Relaxed structures: Ir8Ni

Hydrostatic pressure was applied to Ir8Ni. The atoms and the lattice relaxed at each pressure.

Ir8Ni (I4/mmm), at 5 GPa, relaxed in r2SCAN (VASP):
{"group": "I4/mmm", "cell": {"a": 8.069, "c": 3.807}, "sites": [["Ir", "8h", 0.1668, 0.1668, 0.5], ["Ir", "8i", 0, 0.3328, 0], ["Ni", "2a", 0, 0, 0]]}

Ir8Ni (I4/mmm), at 5 GPa, relaxed in PBEsol (VASP):
{"group": "I4/mmm", "cell": {"a": 8.031, "c": 3.789}, "sites": [["Ir", "8h", 0.1668, 0.1668, 0.5], ["Ir", "8i", 0, 0.3328, 0], ["Ni", "2a", 0, 0, 0]]}

Ir8Ni (I4/mmm), at 10 GPa, relaxed in r2SCAN (VASP):
{"group": "I4/mmm", "cell": {"a": 8.035, "c": 3.791}, "sites": [["Ir", "8h", 0.1667, 0.1667, 0.5], ["Ir", "8i", 0, 0.3327, 0], ["Ni", "2a", 0, 0, 0]]}

Ir8Ni (I4/mmm), at 10 GPa, relaxed in PBEsol (VASP):
{"group": "I4/mmm", "cell": {"a": 7.998, "c": 3.773}, "sites": [["Ir", "8h", 0.1667, 0.1667, 0.5], ["Ir", "8i", 0, 0.3327, 0], ["Ni", "2a", 0, 0, 0]]}

Ir8Ni (I4/mmm), at 15 GPa, relaxed in r2SCAN (VASP):
{"group": "I4/mmm", "cell": {"a": 8.003, "c": 3.776}, "sites": [["Ir", "8h", 0.1665, 0.1665, 0.5], ["Ir", "8i", 0, 0.3326, 0], ["Ni", "2a", 0, 0, 0]]}

Ir8Ni (I4/mmm), at 15 GPa, relaxed in PBEsol (VASP):
{"group": "I4/mmm", "cell": {"a": 7.967, "c": 3.759}, "sites": [["Ir", "8h", 0.1665, 0.1665, 0.5], ["Ir", "8i", 0, 0.3326, 0], ["Ni", "2a", 0, 0, 0]]}
